Computed properties of Cs2Sn2Br5Cl (Pmc21)

This crystal was built from CsPbBr3 (Pnma) by replacing Pb by Sn, then replacing 16.7% of the Br by Cl in an ordered pattern.

Method
Structure relaxed by r2SCAN in a DFT program. Relaxed separately: the hybrid HSE06.

Computing times, on virtual CPUs of a shared AMD EPYC server
Method | k-points | One run
r2SCAN | 2×5×1 | 69 s on 2 CPUs
r2SCAN+D3(BJ) | 2×5×1 | 40 s on 2 CPUs
HSE06 | 2×4×1 | 2.4 min on 2 CPUs
Hartree-Fock | 2×4×1 | 5.6 min on 2 CPUs
One run is the wall time to compute the 20-atom cell from scratch, at fixed geometry with those k-points, plus any analysis of its bands, orbitals and charges, which differs between methods. Semilocal runs correct the energies, forces and stresses of HSE06 and Hartree-Fock for a coarse k-mesh, and a single run's time leaves them out.

A machine-learned potential finds that this structure, once disturbed, distorts and gains at least 5 meV per atom. The formation energy's elemental references include the Br2 molecule. The HSE06 k-mesh is coarse, which can put its gap about 0.05 eV off.

Structure
{"space_group": "Pmc21 (No. 26)", "abc_angstrom": [4.457, 17.001, 9.693], "angles": [90, 90, 90], "sites": [["Br", "2b", 0.5, 0.0482, 0.295], ["Br", "2a", 0, 0.5488, 0.2054], ["Cl", "2b", 0.5, 0.7403, 0.1809], ["Br", "2a", 0, 0.2448, 0.3242], ["Br", "2b", 0.5, 0.3807, 0.022], ["Br", "2a", 0, 0.1141, 0.975], ["Cs", "2b", 0.5, 0.4115, 0.4087], ["Cs", "2a", 0, 0.0935, 0.5965], ["Sn", "2b", 0.5, 0.1811, 0.1444], ["Sn", "2a", 0, 0.6845, 0.3479]]}

Properties
Property | Method and value
Band gap (eV) | r2SCAN gives 2.84, HSE06 gives 3.25
Formation energy (eV/atom) | r2SCAN gives −1.494, HSE06 gives −1.365
Volume per atom (Å³) | r2SCAN gives 36.72, HSE06 gives 37.80
Harmonic-mean electron mass (m_e) | r2SCAN gives 0.652

In r2SCAN the gap is indirect; the valence edge is mainly Br p and Sn s; the conduction edge is mainly Sn p. Hartree-Fock typically makes a semiconductor's gap 5.9 eV too wide. Hartree-Fock in a DFT program disagrees on the band gap, giving 8.96 eV. The machine-learned potential PET-OMAD-S+D3(BJ) disagrees on the volume per atom, giving 32.80 Å³.

Stability
At 0 K, r2SCAN finds it unstable, with imaginary vibration at the zone centre (down to 63i cm⁻¹).